Relaxed structures: In3GaAsSb3

In In3GaAsSb3, one In atom in 12 (next to 3 As and 1 Sb) was replaced by Si, Cd or Pb. All runs used one cell of 32 atoms, in which the atoms and the lattice relaxed.

In3GaAsSb3 (R3m), relaxed in vdW-DF3-opt2 (Quantum ESPRESSO):
{"group": "R3m", "cell": {"a": 4.493, "c": 44.031}, "sites": [["As", "3a", 0, 0, 0.0617], ["Ga", "3a", 0, 0, 0.251], ["In", "3a", 0, 0, 0.0016], ["In", "3a", 0, 0, 0.5012], ["In", "3a", 0, 0, 0.7464], ["Sb", "3a", 0, 0, 0.3115], ["Sb", "3a", 0, 0, 0.5656], ["Sb", "3a", 0, 0, 0.811]]}

In3GaAsSb3 (R3m), relaxed in r2SCAN+SOC (our DFT code):
{"group": "R3m", "cell": {"a": 4.485, "c": 43.997}, "sites": [["As", "3a", 0, 0, 0.9383], ["Ga", "3a", 0, 0, 0.7489], ["In", "3a", 0, 0, 0.2535], ["In", "3a", 0, 0, 0.4988], ["In", "3a", 0, 0, 0.9984], ["Sb", "3a", 0, 0, 0.189], ["Sb", "3a", 0, 0, 0.4344], ["Sb", "3a", 0, 0, 0.6886]]}

In3GaAsSb3 (R3m), relaxed in HSE06 (our DFT code):
{"group": "R3m", "cell": {"a": 4.482, "c": 44.005}, "sites": [["As", "3a", 0, 0, 0.0616], ["Ga", "3a", 0, 0, 0.2511], ["In", "3a", 0, 0, 0.0015], ["In", "3a", 0, 0, 0.5011], ["In", "3a", 0, 0, 0.7466], ["Sb", "3a", 0, 0, 0.3115], ["Sb", "3a", 0, 0, 0.5655], ["Sb", "3a", 0, 0, 0.811]]}

Si substituting for In (next to 3 As and 1 Sb) in In3GaAsSb3 (R3m), 1 in 12, relaxed in r2SCAN (our DFT code):
{"group": "R3m", "cell": {"a": 8.968, "c": 43.61}, "sites": [["As", "3a", 0, 0, 0.9386], ["As", "9b", 0.0228, 0.5114, 0.9366], ["Ga", "3a", 0, 0, 0.7486], ["Ga", "9b", 0.0007, 0.5004, 0.7497], ["In", "3a", 0, 0, 0.4983], ["In", "3a", 0, 0, 0.999], ["In", "9b", 0.006, 0.503, 0.9978], ["In", "9b", 0.1676, 0.3352, 0.833], ["In", "9b", 0.168, 0.3361, 0.5867], ["Sb", "3a", 0, 0, 0.1932], ["Sb", "3a", 0, 0, 0.4338], ["Sb", "3a", 0, 0, 0.6863], ["Sb", "9b", 0.0004, 0.5002, 0.6889], ["Sb", "9b", 0.0012, 0.5006, 0.1888], ["Sb", "9b", 0.1671, 0.3342, 0.7678], ["Si", "3a", 0, 0, 0.2538]]}

Si substituting for In (next to 3 As and 1 Sb) in In3GaAsSb3 (R3m), 1 in 12, relaxed in PBEsol (our DFT code):
{"group": "R3m", "cell": {"a": 8.922, "c": 43.408}, "sites": [["As", "3a", 0, 0, 0.0614], ["As", "9b", 0.1779, 0.3558, 0.3967], ["Ga", "3a", 0, 0, 0.2514], ["Ga", "9b", 0.1671, 0.3342, 0.5834], ["In", "3a", 0, 0, 0.001], ["In", "3a", 0, 0, 0.5018], ["In", "9b", 0.0018, 0.5009, 0.5004], ["In", "9b", 0.0028, 0.5014, 0.7466], ["In", "9b", 0.1698, 0.3396, 0.3355], ["Sb", "3a", 0, 0, 0.3137], ["Sb", "3a", 0, 0, 0.5662], ["Sb", "3a", 0, 0, 0.8069], ["Sb", "9b", 0.0006, 0.5003, 0.5655], ["Sb", "9b", 0.1669, 0.3338, 0.6443], ["Sb", "9b", 0.1673, 0.3347, 0.1445], ["Si", "3a", 0, 0, 0.7463]]}

Si substituting for In (next to 3 As and 1 Sb) in In3GaAsSb3 (R3m), 1 in 12, relaxed in vdW-DF3-opt2 (Quantum ESPRESSO):
{"group": "R3m", "cell": {"a": 8.977, "c": 43.692}, "sites": [["As", "3a", 0, 0, 0.0614], ["As", "9b", 0.1778, 0.3556, 0.3966], ["Ga", "3a", 0, 0, 0.2515], ["Ga", "9b", 0.1671, 0.3343, 0.5835], ["In", "3a", 0, 0, 0.001], ["In", "3a", 0, 0, 0.5018], ["In", "9b", 0.0018, 0.5009, 0.5004], ["In", "9b", 0.003, 0.5015, 0.7467], ["In", "9b", 0.1698, 0.3395, 0.3355], ["Sb", "3a", 0, 0, 0.3138], ["Sb", "3a", 0, 0, 0.5662], ["Sb", "3a", 0, 0, 0.8069], ["Sb", "9b", 0.0007, 0.5003, 0.5655], ["Sb", "9b", 0.1669, 0.3338, 0.6444], ["Sb", "9b", 0.1673, 0.3346, 0.1445], ["Si", "3a", 0, 0, 0.7463]]}

Si substituting for In (next to 3 As and 1 Sb) in In3GaAsSb3 (R3m), 1 in 12, relaxed in r2SCAN+SOC (our DFT code):
{"group": "R3m", "cell": {"a": 8.966, "c": 43.608}, "sites": [["As", "3a", 0, 0, 0.9386], ["As", "9b", 0.0227, 0.5113, 0.9366], ["Ga", "3a", 0, 0, 0.7486], ["Ga", "9b", 0.0005, 0.5003, 0.7497], ["In", "3a", 0, 0, 0.4984], ["In", "3a", 0, 0, 0.999], ["In", "9b", 0.006, 0.503, 0.9978], ["In", "9b", 0.1676, 0.3352, 0.8329], ["In", "9b", 0.168, 0.3361, 0.5867], ["Sb", "3a", 0, 0, 0.1932], ["Sb", "3a", 0, 0, 0.4339], ["Sb", "3a", 0, 0, 0.6863], ["Sb", "9b", 0.0003, 0.5002, 0.6889], ["Sb", "9b", 0.001, 0.5005, 0.1889], ["Sb", "9b", 0.1671, 0.3341, 0.7678], ["Si", "3a", 0, 0, 0.2538]]}

Si substituting for In (next to 3 As and 1 Sb) in In3GaAsSb3 (R3m), 1 in 12, relaxed in HSE06 (our DFT code):
{"group": "R3m", "cell": {"a": 8.96, "c": 43.578}, "sites": [["As", "3a", 0, 0, 0.9382], ["As", "9b", 0.0198, 0.5099, 0.9364], ["Ga", "3a", 0, 0, 0.7485], ["Ga", "9b", 0.0007, 0.5004, 0.7492], ["In", "3a", 0, 0, 0.4986], ["In", "3a", 0, 0, 0.9985], ["In", "9b", 0.0049, 0.5025, 0.9975], ["In", "9b", 0.1672, 0.3343, 0.5869], ["In", "9b", 0.1679, 0.3358, 0.8334], ["Sb", "3a", 0, 0, 0.1937], ["Sb", "3a", 0, 0, 0.4341], ["Sb", "3a", 0, 0, 0.6864], ["Sb", "9b", 0.0003, 0.5002, 0.6885], ["Sb", "9b", 0.0012, 0.5006, 0.189], ["Sb", "9b", 0.1674, 0.3347, 0.7683], ["Si", "3a", 0, 0, 0.2546]]}

Cd substituting for In (next to 3 As and 1 Sb) in In3GaAsSb3 (R3m), 1 in 12, relaxed in r2SCAN (our DFT code):
{"group": "R3m", "cell": {"a": 8.932, "c": 44.19}, "sites": [["As", "3a", 0, 0, 0.9379], ["As", "9b", 0.0014, 0.5007, 0.9381], ["Cd", "3a", 0, 0, 0.2545], ["Ga", "3a", 0, 0, 0.7491], ["Ga", "9b", 0.1668, 0.3335, 0.0819], ["In", "3a", 0, 0, 0.499], ["In", "3a", 0, 0, 0.9975], ["In", "9b", 0.0053, 0.5026, 0.2544], ["In", "9b", 0.168, 0.3359, 0.3306], ["In", "9b", 0.1687, 0.3375, 0.8318], ["Sb", "3a", 0, 0, 0.1904], ["Sb", "3a", 0, 0, 0.4346], ["Sb", "3a", 0, 0, 0.6894], ["Sb", "9b", 0.1667, 0.3334, 0.7677], ["Sb", "9b", 0.1672, 0.3343, 0.0218], ["Sb", "9b", 0.1675, 0.3349, 0.5229]]}

Cd substituting for In (next to 3 As and 1 Sb) in In3GaAsSb3 (R3m), 1 in 12, relaxed in PBEsol (our DFT code):
{"group": "R3m", "cell": {"a": 8.887, "c": 43.971}, "sites": [["As", "3a", 0, 0, 0.9377], ["As", "9b", 0.0028, 0.5014, 0.9379], ["Cd", "3a", 0, 0, 0.2545], ["Ga", "3a", 0, 0, 0.7492], ["Ga", "9b", 0.1668, 0.3336, 0.082], ["In", "3a", 0, 0, 0.4989], ["In", "3a", 0, 0, 0.9974], ["In", "9b", 0.0053, 0.5026, 0.2544], ["In", "9b", 0.168, 0.3359, 0.3305], ["In", "9b", 0.1689, 0.3378, 0.8318], ["Sb", "3a", 0, 0, 0.1908], ["Sb", "3a", 0, 0, 0.4347], ["Sb", "3a", 0, 0, 0.6894], ["Sb", "9b", 0.1667, 0.3335, 0.7678], ["Sb", "9b", 0.1672, 0.3344, 0.0218], ["Sb", "9b", 0.1675, 0.335, 0.5229]]}

Cd substituting for In (next to 3 As and 1 Sb) in In3GaAsSb3 (R3m), 1 in 12, relaxed in vdW-DF3-opt2 (Quantum ESPRESSO):
{"group": "R3m", "cell": {"a": 8.943, "c": 44.23}, "sites": [["As", "3a", 0, 0, 0.9378], ["As", "9b", 0.0023, 0.5012, 0.938], ["Cd", "3a", 0, 0, 0.2547], ["Ga", "3a", 0, 0, 0.7492], ["Ga", "9b", 0.1668, 0.3337, 0.0819], ["In", "3a", 0, 0, 0.499], ["In", "3a", 0, 0, 0.9975], ["In", "9b", 0.0051, 0.5026, 0.2544], ["In", "9b", 0.168, 0.336, 0.3305], ["In", "9b", 0.169, 0.3379, 0.8318], ["Sb", "3a", 0, 0, 0.1908], ["Sb", "3a", 0, 0, 0.4347], ["Sb", "3a", 0, 0, 0.6893], ["Sb", "9b", 0.1668, 0.3335, 0.7678], ["Sb", "9b", 0.1672, 0.3344, 0.0217], ["Sb", "9b", 0.1676, 0.3351, 0.5229]]}

Cd substituting for In (next to 3 As and 1 Sb) in In3GaAsSb3 (R3m), 1 in 12, relaxed in r2SCAN+SOC (our DFT code):
{"group": "R3m", "cell": {"a": 8.94, "c": 44.093}, "sites": [["As", "3a", 0, 0, 0.9378], ["As", "9b", 0.0015, 0.5007, 0.938], ["Cd", "3a", 0, 0, 0.2545], ["Ga", "3a", 0, 0, 0.7491], ["Ga", "9b", 0.1668, 0.3336, 0.0819], ["In", "3a", 0, 0, 0.4991], ["In", "3a", 0, 0, 0.9976], ["In", "9b", 0.0053, 0.5027, 0.2545], ["In", "9b", 0.1679, 0.3358, 0.3306], ["In", "9b", 0.1686, 0.3372, 0.832], ["Sb", "3a", 0, 0, 0.1903], ["Sb", "3a", 0, 0, 0.4346], ["Sb", "3a", 0, 0, 0.6893], ["Sb", "9b", 0.1667, 0.3334, 0.7677], ["Sb", "9b", 0.1671, 0.3342, 0.0218], ["Sb", "9b", 0.1674, 0.3348, 0.5228]]}

Cd substituting for In (next to 3 As and 1 Sb) in In3GaAsSb3 (R3m), 1 in 12, relaxed in HSE06 (our DFT code):
{"group": "R3m", "cell": {"a": 8.913, "c": 44.224}, "sites": [["As", "3a", 0, 0, 0.0621], ["As", "9b", 0.1672, 0.3343, 0.3951], ["Cd", "3a", 0, 0, 0.746], ["Ga", "3a", 0, 0, 0.2511], ["Ga", "9b", 0.0001, 0.5, 0.2515], ["In", "3a", 0, 0, 0.0025], ["In", "3a", 0, 0, 0.5009], ["In", "9b", 0.0029, 0.5014, 0.0028], ["In", "9b", 0.0041, 0.502, 0.5014], ["In", "9b", 0.1695, 0.339, 0.0792], ["Sb", "3a", 0, 0, 0.3106], ["Sb", "3a", 0, 0, 0.5651], ["Sb", "3a", 0, 0, 0.8098], ["Sb", "9b", 0.0011, 0.5005, 0.3115], ["Sb", "9b", 0.0017, 0.5008, 0.8105], ["Sb", "9b", 0.1667, 0.3334, 0.8986]]}

Pb substituting for In (next to 3 As and 1 Sb) in In3GaAsSb3 (R3m), 1 in 12, relaxed in r2SCAN (our DFT code):
{"group": "R3m", "cell": {"a": 9.033, "c": 44.002}, "sites": [["As", "3a", 0, 0, 0.9384], ["As", "9b", 0.1732, 0.3465, 0.2725], ["Ga", "3a", 0, 0, 0.7495], ["Ga", "9b", 0.0001, 0.5, 0.7492], ["In", "3a", 0, 0, 0.4984], ["In", "3a", 0, 0, 0.9987], ["In", "9b", 0.0033, 0.5016, 0.4983], ["In", "9b", 0.1673, 0.3347, 0.5866], ["In", "9b", 0.1673, 0.3347, 0.3327], ["Pb", "3a", 0, 0, 0.2538], ["Sb", "3a", 0, 0, 0.1866], ["Sb", "3a", 0, 0, 0.4339], ["Sb", "3a", 0, 0, 0.6893], ["Sb", "9b", 0.0002, 0.5001, 0.4339], ["Sb", "9b", 0.0004, 0.5002, 0.6886], ["Sb", "9b", 0.0008, 0.5004, 0.1887]]}

Pb substituting for In (next to 3 As and 1 Sb) in In3GaAsSb3 (R3m), 1 in 12, relaxed in PBEsol (our DFT code):
{"group": "R3m", "cell": {"a": 8.992, "c": 43.749}, "sites": [["As", "3a", 0, 0, 0.9383], ["As", "9b", 0.1726, 0.3453, 0.2724], ["Ga", "3a", 0, 0, 0.7496], ["Ga", "9b", 0.0003, 0.5001, 0.7495], ["In", "3a", 0, 0, 0.4982], ["In", "3a", 0, 0, 0.9987], ["In", "9b", 0.004, 0.502, 0.4983], ["In", "9b", 0.167, 0.334, 0.3327], ["In", "9b", 0.1676, 0.3351, 0.5866], ["Pb", "3a", 0, 0, 0.2535], ["Sb", "3a", 0, 0, 0.1863], ["Sb", "3a", 0, 0, 0.4337], ["Sb", "3a", 0, 0, 0.6891], ["Sb", "9b", 0.0002, 0.5001, 0.4338], ["Sb", "9b", 0.0006, 0.5003, 0.6887], ["Sb", "9b", 0.0012, 0.5006, 0.1887]]}

Pb substituting for In (next to 3 As and 1 Sb) in In3GaAsSb3 (R3m), 1 in 12, relaxed in vdW-DF3-opt2 (Quantum ESPRESSO):
{"group": "R3m", "cell": {"a": 9.045, "c": 44.02}, "sites": [["As", "3a", 0, 0, 0.0616], ["As", "9b", 0.0115, 0.5057, 0.0609], ["Ga", "3a", 0, 0, 0.2505], ["Ga", "9b", 0.1668, 0.3337, 0.5839], ["In", "3a", 0, 0, 0.0012], ["In", "3a", 0, 0, 0.5017], ["In", "9b", 0.0005, 0.5003, 0.0006], ["In", "9b", 0.002, 0.501, 0.7467], ["In", "9b", 0.1687, 0.3374, 0.835], ["Pb", "3a", 0, 0, 0.7465], ["Sb", "3a", 0, 0, 0.311], ["Sb", "3a", 0, 0, 0.5662], ["Sb", "3a", 0, 0, 0.8136], ["Sb", "9b", 0.1668, 0.3336, 0.8995], ["Sb", "9b", 0.167, 0.3339, 0.6447], ["Sb", "9b", 0.1672, 0.3345, 0.1446]]}

Pb substituting for In (next to 3 As and 1 Sb) in In3GaAsSb3 (R3m), 1 in 12, relaxed in r2SCAN+SOC (our DFT code):
{"group": "R3m", "cell": {"a": 9.031, "c": 43.985}, "sites": [["As", "3a", 0, 0, 0.0616], ["As", "9b", 0.0127, 0.5064, 0.0609], ["Ga", "3a", 0, 0, 0.2505], ["Ga", "9b", 0.1667, 0.3334, 0.5841], ["In", "3a", 0, 0, 0.0013], ["In", "3a", 0, 0, 0.5016], ["In", "9b", 0.0012, 0.5006, 0.0007], ["In", "9b", 0.0013, 0.5007, 0.7467], ["In", "9b", 0.1684, 0.3368, 0.835], ["Pb", "3a", 0, 0, 0.7463], ["Sb", "3a", 0, 0, 0.3108], ["Sb", "3a", 0, 0, 0.5661], ["Sb", "3a", 0, 0, 0.8134], ["Sb", "9b", 0.1667, 0.3335, 0.8995], ["Sb", "9b", 0.1669, 0.3338, 0.6448], ["Sb", "9b", 0.1671, 0.3341, 0.1446]]}

Pb substituting for In (next to 3 As and 1 Sb) in In3GaAsSb3 (R3m), 1 in 12, relaxed in HSE06 (our DFT code):
{"group": "R3m", "cell": {"a": 9.02, "c": 44.025}, "sites": [["As", "3a", 0, 0, 0.9382], ["As", "9b", 0.1739, 0.3479, 0.2723], ["Ga", "3a", 0, 0, 0.7494], ["Ga", "9b", 0.0001, 0.5001, 0.7489], ["In", "3a", 0, 0, 0.4986], ["In", "3a", 0, 0, 0.9985], ["In", "9b", 0.0014, 0.5007, 0.4986], ["In", "9b", 0.1671, 0.3342, 0.5864], ["In", "9b", 0.1679, 0.3357, 0.3324], ["Pb", "3a", 0, 0, 0.2549], ["Sb", "3a", 0, 0, 0.1877], ["Sb", "3a", 0, 0, 0.4342], ["Sb", "3a", 0, 0, 0.6893], ["Sb", "9b", 0.0001, 0.5, 0.6882], ["Sb", "9b", 0.0003, 0.5002, 0.1886], ["Sb", "9b", 0.1668, 0.3335, 0.7676]]}
